Relaxed structures: Zr2Co3Al

Films of Zr2Co3Al with (10-10) faces were cut to different thicknesses. Each has the bulk's composition, and bare surfaces. Indices refer to the conventional cell of the ordered crystal (P63/mmc). The in-plane lattice was held at the bulk's, and all atoms relaxed.

Zr2Co3Al (P63/mmc), relaxed in PBEsol:
{"group": "P6_3/mmc", "cell": {"a": 5.035, "c": 7.598}, "sites": [["Al", "2a", 0, 0, 0], ["Co", "6h", 0.1724, 0.3447, 0.75], ["Zr", "4f", "1/3", "2/3", 0.0612]]}

Zr2Co3Al (P63/mmc), relaxed in r2SCAN+rVV10:
{"group": "P6_3/mmc", "cell": {"a": 5.059, "c": 7.601}, "sites": [["Al", "2a", 0, 0, 0], ["Co", "6h", 0.1719, 0.3438, 0.75], ["Zr", "4f", "1/3", "2/3", 0.0605]]}

The (10-10) surface of Zr2Co3Al (P63/mmc), 4.4 Å film, spin-polarized, relaxed in r2SCAN:
12
Lattice="5.0747 0 0 0 7.6174 0 0 0 16.0064" pbc="T T F"
Co 2.537 1.904 6.293
Zr 0 0.291 6.507
Zr 0 3.517 6.507
Co 1.137 5.713 7.708
Co 3.937 5.713 7.708
Al 2.537 0 8.003
Al 2.537 3.809 8.003
Co 1.137 1.904 8.299
Co 3.937 1.904 8.299
Zr 0 4.1 9.499
Zr 0 7.326 9.499
Co 2.537 5.713 9.714

The (10-10) surface of Zr2Co3Al (P63/mmc), 4.4 Å film, spin-polarized, relaxed in PBEsol:
12
Lattice="5.0353 0 0 0 7.5983 0 0 0 16.0064" pbc="T T F"
Zr 0 0.322 6.546
Co 2.518 1.9 6.473
Zr 0 3.477 6.546
Co 1.139 5.699 7.6
Co 3.896 5.699 7.6
Al 2.518 0 8.003
Al 2.518 3.799 8.003
Co 1.139 1.9 8.407
Co 3.896 1.9 8.407
Zr 0 4.122 9.461
Co 2.518 5.699 9.533
Zr 0 7.276 9.461

The (10-10) surface of Zr2Co3Al (P63/mmc), 4.4 Å film, spin-polarized, relaxed in r2SCAN+rVV10:
12
Lattice="5.0593 0 0 0 7.6009 0 0 0 16.0064" pbc="T T F"
Co 2.53 1.9 6.303
Zr 0 0.286 6.506
Zr 0 3.514 6.506
Co 1.136 5.701 7.7
Co 3.923 5.701 7.7
Al 2.53 0 8.003
Al 2.53 3.8 8.003
Co 1.136 1.9 8.306
Co 3.923 1.9 8.306
Zr 0 4.087 9.5
Zr 0 7.315 9.5
Co 2.53 5.701 9.704

The (10-10) surface of Zr2Co3Al (P63/mmc), 8.7 Å film, relaxed in r2SCAN:
24
Lattice="5.0747 0 0 0 7.6174 0 0 0 20.3673" pbc="T T F"
Zr 0 0.405 6.529
Co 2.537 1.904 6.515
Zr 0 3.404 6.529
Co 1.136 5.713 7.471
Co 3.938 5.713 7.471
Al 2.537 3.822 7.919
Al 2.537 7.604 7.919
Co 1.224 1.904 8.659
Co 3.85 1.904 8.659
Zr 0 4.24 9.467
Zr 0 7.186 9.467
Co 2.537 5.713 9.552
Co 0 1.904 10.816
Zr 2.537 0.432 10.9
Zr 2.537 3.377 10.9
Co 1.313 5.713 11.708
Co 3.762 5.713 11.708
Al 0 0.013 12.448
Al 0 3.796 12.448
Co 1.401 1.904 12.896
Co 3.674 1.904 12.896
Zr 2.537 4.213 13.838
Zr 2.537 7.213 13.838
Co 0 5.713 13.852

The (10-10) surface of Zr2Co3Al (P63/mmc), 8.7 Å film, relaxed in PBEsol:
24
Lattice="5.0353 0 0 0 7.5983 0 0 0 20.3673" pbc="T T F"
Co 2.518 1.9 6.54
Zr 0 0.412 6.566
Zr 0 3.387 6.566
Co 1.133 5.699 7.489
Co 3.902 5.699 7.489
Al 2.518 3.811 7.936
Al 2.518 7.587 7.936
Co 1.212 1.9 8.678
Co 3.823 1.9 8.678
Zr 0 4.241 9.475
Zr 0 7.157 9.475
Co 2.518 5.699 9.558
Co 0 1.9 10.81
Zr 2.518 0.442 10.892
Zr 2.518 3.357 10.892
Co 1.306 5.699 11.689
Co 3.73 5.699 11.689
Al 0 0.012 12.431
Al 0 3.787 12.431
Co 1.384 1.9 12.879
Co 3.651 1.9 12.879
Zr 2.518 4.211 13.801
Co 0 5.699 13.827
Zr 2.518 7.186 13.801

The (10-10) surface of Zr2Co3Al (P63/mmc), 8.7 Å film, relaxed in r2SCAN+rVV10:
24
Lattice="5.0593 0 0 0 7.6009 0 0 0 20.3673" pbc="T T F"
Zr 0 0.403 6.532
Co 2.53 1.9 6.522
Zr 0 3.397 6.532
Co 1.135 5.701 7.475
Co 3.924 5.701 7.475
Al 2.53 3.812 7.925
Al 2.53 7.589 7.925
Co 1.22 1.9 8.665
Co 3.839 1.9 8.665
Zr 0 4.234 9.47
Zr 0 7.167 9.47
Co 2.53 5.701 9.552
Co 0 1.9 10.815
Zr 2.53 0.434 10.898
Zr 2.53 3.367 10.898
Co 1.309 5.701 11.702
Co 3.75 5.701 11.702
Al 0 0.011 12.442
Al 0 3.789 12.442
Co 1.394 1.9 12.893
Co 3.665 1.9 12.893
Zr 2.53 4.203 13.835
Co 0 5.701 13.845
Zr 2.53 7.198 13.835

The (10-10) surface of Zr2Co3Al (P63/mmc), 13.1 Å film, relaxed in r2SCAN:
36
Lattice="5.0747 0 0 0 7.6174 0 0 0 24.7282" pbc="T T F"
Zr 0 0.405 6.512
Co 2.537 1.904 6.512
Zr 0 3.403 6.512
Co 1.141 5.713 7.446
Co 3.934 5.713 7.446
Al 2.537 3.82 7.91
Al 2.537 7.606 7.91
Co 1.227 1.904 8.662
Co 3.847 1.904 8.662
Zr 0 4.238 9.435
Zr 0 7.188 9.435
Co 2.537 5.713 9.536
Co 0 1.904 10.834
Zr 2.537 0.464 10.886
Zr 2.537 3.345 10.886
Co 1.316 5.713 11.645
Co 3.758 5.713 11.645
Al 0 0 12.364
Al 0 3.809 12.364
Co 1.316 1.904 13.083
Co 3.758 1.904 13.083
Zr 2.537 4.273 13.842
Zr 2.537 7.153 13.842
Co 0 5.713 13.894
Co 2.537 1.904 15.192
Zr 0 0.429 15.293
Zr 0 3.38 15.293
Co 1.227 5.713 16.066
Co 3.847 5.713 16.066
Al 2.537 0.011 16.818
Al 2.537 3.797 16.818
Co 1.141 1.904 17.282
Co 3.934 1.904 17.282
Zr 0 4.214 18.217
Co 2.537 5.713 18.216
Zr 0 7.212 18.217

The (10-10) surface of Zr2Co3Al (P63/mmc), 13.1 Å film, relaxed in PBEsol:
36
Lattice="5.0353 0 0 0 7.5983 0 0 0 24.7282" pbc="T T F"
Zr 0 0.413 6.564
Co 2.518 1.9 6.554
Zr 0 3.387 6.564
Co 1.138 5.699 7.478
Co 3.897 5.699 7.478
Al 2.518 3.809 7.943
Al 2.518 7.588 7.943
Co 1.215 1.9 8.699
Co 3.82 1.9 8.699
Zr 0 4.238 9.458
Zr 0 7.159 9.458
Co 2.518 5.699 9.56
Co 0 1.9 10.84
Zr 2.518 0.472 10.896
Zr 2.518 3.327 10.896
Co 1.312 5.699 11.65
Co 3.724 5.699 11.65
Al 0 0 12.364
Al 0 3.799 12.364
Co 1.312 1.9 13.078
Co 3.724 1.9 13.078
Zr 2.518 4.271 13.832
Zr 2.518 7.126 13.832
Co 0 5.699 13.888
Co 2.518 1.9 15.168
Zr 0 0.439 15.27
Zr 0 3.36 15.27
Co 1.215 5.699 16.03
Co 3.82 5.699 16.03
Al 2.518 0.01 16.785
Al 2.518 3.789 16.785
Co 1.138 1.9 17.25
Co 3.897 1.9 17.25
Zr 0 4.212 18.164
Co 2.518 5.699 18.174
Zr 0 7.186 18.164

The (10-10) surface of Zr2Co3Al (P63/mmc), 13.1 Å film, relaxed in r2SCAN+rVV10:
36
Lattice="5.0593 0 0 0 7.6009 0 0 0 24.7282" pbc="T T F"
Zr 0 0.404 6.521
Co 2.53 1.9 6.524
Zr 0 3.397 6.521
Co 1.139 5.701 7.455
Co 3.92 5.701 7.455
Al 2.53 3.81 7.922
Al 2.53 7.591 7.922
Co 1.223 1.9 8.674
Co 3.837 1.9 8.674
Zr 0 4.231 9.445
Zr 0 7.17 9.445
Co 2.53 5.701 9.543
Co 0 1.9 10.838
Zr 2.53 0.466 10.89
Zr 2.53 3.334 10.89
Co 1.312 5.701 11.645
Co 3.747 5.701 11.645
Al 0 0 12.364
Al 0 3.8 12.364
Co 1.312 1.9 13.083
Co 3.747 1.9 13.083
Zr 2.53 4.267 13.838
Zr 2.53 7.135 13.838
Co 0 5.701 13.89
Co 2.53 1.9 15.186
Zr 0 0.431 15.283
Zr 0 3.369 15.283
Co 1.223 5.701 16.054
Co 3.837 5.701 16.054
Al 2.53 0.01 16.806
Al 2.53 3.791 16.806
Co 1.139 1.9 17.273
Co 3.92 1.9 17.273
Zr 0 4.204 18.207
Co 2.53 5.701 18.204
Zr 0 7.197 18.207
